Relaxed structures: NbWTi2Si4

In NbWTi2Si4, every Ti atom was replaced by V or Ta. Each began in the structure of NbWTi2Si4, and the atoms and the lattice relaxed within its symmetry.

NbWTi2Si4 (Pmm2), relaxed in PBEsol:
{"group": "Pmm2", "cell": {"a": 2.979, "b": 8.054, "c": 4.96}, "sites": [["Nb", "1b", 0, 0.5, 0.971], ["Si", "2g", 0, 0.2533, 0.6241], ["Si", "2h", 0.5, 0.2481, 0.1365], ["Ti", "1a", 0, 0, 0.9689], ["Ti", "1c", 0.5, 0, 0.4736], ["W", "1d", 0.5, 0.5, 0.4713]]}

NbWV2Si4 (Pmm2), relaxed in r2SCAN:
{"group": "Pmm2", "cell": {"a": 3.091, "b": 7.689, "c": 4.787}, "sites": [["Nb", "1b", 0, 0.5, 0.978], ["Si", "2g", 0, 0.2425, 0.6177], ["Si", "2h", 0.5, 0.236, 0.1287], ["V", "1a", 0, 0, 0.9765], ["V", "1c", 0.5, 0, 0.481], ["W", "1d", 0.5, 0.5, 0.4777]]}

NbWV2Si4 (Pmm2), relaxed in PBEsol:
{"group": "Pmm2", "cell": {"a": 3.045, "b": 7.727, "c": 4.773}, "sites": [["Nb", "1b", 0, 0.5, 0.9763], ["Si", "2g", 0, 0.242, 0.62], ["Si", "2h", 0.5, 0.2363, 0.1299], ["V", "1a", 0, 0, 0.9746], ["V", "1c", 0.5, 0, 0.4793], ["W", "1d", 0.5, 0.5, 0.4759]]}

NbWTa2Si4 (Pmm2), relaxed in PBEsol (doubtful: it relaxed to a cell whose proportions differ from the given one's by over 8%):
{"group": "Pmm2", "cell": {"a": 2.977, "b": 7.805, "c": 5.3}, "sites": [["Nb", "1b", 0, 0.5, 0.9652], ["Si", "2g", 0, 0.2581, 0.6298], ["Si", "2h", 0.5, 0.2531, 0.1418], ["Ta", "1a", 0, 0, 0.9647], ["Ta", "1c", 0.5, 0, 0.4672], ["W", "1d", 0.5, 0.5, 0.4658]]}

NbWV2Si4 (Pmm2), held on the lattice of NbWTi2Si4, relaxed in r2SCAN:
{"group": "Pmm2", "cell": {"a": 3.009, "b": 8.053, "c": 4.992}, "sites": [["Nb", "1b", 0, 0.5, 0.97], ["Si", "2g", 0, 0.2445, 0.6224], ["Si", "2h", 0.5, 0.2375, 0.1403], ["V", "1a", 0, 0, 0.9672], ["V", "1c", 0.5, 0, 0.4721], ["W", "1d", 0.5, 0.5, 0.4713]]}

NbWV2Si4 (Pmm2), held on the lattice of NbWTi2Si4, relaxed in PBEsol:
{"group": "Pmm2", "cell": {"a": 2.979, "b": 8.053, "c": 4.959}, "sites": [["Nb", "1b", 0, 0.5, 0.9698], ["Si", "2g", 0, 0.2434, 0.6243], ["Si", "2h", 0.5, 0.2379, 0.139], ["V", "1a", 0, 0, 0.9671], ["V", "1c", 0.5, 0, 0.4717], ["W", "1d", 0.5, 0.5, 0.4707]]}
